Relaxed structures: Sc2MnNi2

In Sc2MnNi2, every Sc atom was replaced by Zr or Hf. Each began in the structure of Sc2MnNi2, and the atoms and the lattice relaxed within its symmetry.

Sc2MnNi2 (Immm), spin-polarized, not the ground state, relaxed in PBEsol (VASP):
{"group": "Immm", "cell": {"a": 3.982, "b": 5.017, "c": 7.658}, "sites": [["Mn", "2b", 0, 0.5, 0.5], ["Ni", "4g", 0, 0.2648, 0], ["Sc", "4i", 0, 0, 0.2971]]}

Sc2MnNi2 (Immm), spin-polarized, not the ground state, relaxed in BEEF-vdW (VASP):
{"group": "Immm", "cell": {"a": 4.081, "b": 5.231, "c": 7.629}, "sites": [["Mn", "2b", 0, 0.5, 0.5], ["Ni", "4g", 0, 0.2698, 0], ["Sc", "4i", 0, 0, 0.2964]]}

Zr2MnNi2 (Immm), spin-polarized, relaxed in PBEsol (VASP):
{"group": "Immm", "cell": {"a": 3.93, "b": 4.954, "c": 7.887}, "sites": [["Mn", "2b", 0, 0.5, 0.5], ["Ni", "4g", 0, 0.2625, 0], ["Zr", "4i", 0, 0, 0.2992]]}

Hf2MnNi2 (Immm), spin-polarized, relaxed in BEEF-vdW (VASP):
{"group": "Immm", "cell": {"a": 3.974, "b": 5.112, "c": 7.784}, "sites": [["Hf", "4i", 0, 0, 0.2978], ["Mn", "2b", 0, 0.5, 0.5], ["Ni", "4g", 0, 0.2672, 0]]}
